Magnetic moments of La5CrSn3 (P63/mcm)

The starting structure is that of La5CoPb3 (P63/mcm), with Co replaced by Cr, and Pb replaced by Sn.

VASP relaxed the atoms and the lattice in PBE, with PBE PAW potentials (Cr_pv, Sn_d, La), a 520 eV cutoff, Gaussian smearing of 0.1 eV and 3×3×4 k-points along the computed cell's own vectors. The spins are collinear and spin–orbit coupling is left out, so no moment has an orbital part. An atom's moment is the part within a sphere round it, so the atoms' moments needn't add up to the cell's. In a test, such moments on V to Ni lay typically 0.2 to 0.4 μB from measured ordered moments. In a test, a search of spin orders like the one below ended with antiparallel spins for three in four known antiferromagnets, and with parallel ones for seven in eight ferromagnets.

Computing times, on virtual CPUs of a shared server
Method | k-points | Work | Runs | Total CPU time
PBE (VASP) | 3×3×4 | 1 cell of 18 atoms, relaxed | 7 | 10 h
A total includes any relaxation, mostly from another method's geometry, and further runs for band edges, spin states, other properties or references, whose cells and meshes can differ.

A machine-learned potential finds that the relaxed structure, once disturbed, distorts and gains about 15 meV per atom or more. The PBE formation energy is against the pure elements, each relaxed by the same method, and has no fitted corrections. In a test on known compounds, such values lay typically 0.05 eV per atom from measured enthalpies, and over 0.18 in one case of ten. It doesn't show whether the crystal is stable against other compounds.

Property | Method and value
Net spin moment of the 18-atom cell | PBE gives 0.00 μB
Formation energy | PBE gives −0.451 eV/atom
Volume | PBE gives 31.46 Å³ per atom

In PBE the state given has antiparallel spins that cancel, and no gap or one of under 0.1 eV. Its spins started with sizes of 3 μB on Cr. The crystal was first relaxed from a start with parallel spins, and one other pattern of signs was then tried at that geometry. That lay 96 meV per atom of Cr below the first state, so it was relaxed in its turn and is the one given. The first had parallel spins, with a net moment of 7.01 μB for this cell. An order that wasn't tried may lie lower. The relaxation kept the symmetry of the atoms and their starting spins. Any distortions of under 0.02 Å were then averaged out.

The crystal is hexagonal (P63/mcm). Its 18-atom cell in fractional coordinates:
a, b, c = 9.803, 9.803, 6.804 Å; α, β, γ = 90°, 90°, 120°
Cr 0 0 0
Cr 0 0 0.5
Sn 0.3757 0 0.75
Sn 0 0.3757 0.75
Sn 0.6243 0.6243 0.75
Sn 0.6243 0 0.25
Sn 0 0.6243 0.25
Sn 0.3757 0.3757 0.25
La 0.7255 0 0.75
La 0 0.7255 0.75
La 0.2745 0.2745 0.75
La 0.2745 0 0.25
La 0 0.2745 0.25
La 0.7255 0.7255 0.25
La 0.3333 0.6667 0
La 0.6667 0.3333 0
La 0.6667 0.3333 0.5
La 0.3333 0.6667 0.5

Spin moments in μB, in the same order of atoms:
PBE: 3.78 −3.78 0.00 0.00 0.00 0.00 0.00 0.00 0.00 0.00 0.00 0.00 0.00 0.00 0.06 0.06 −0.06 −0.06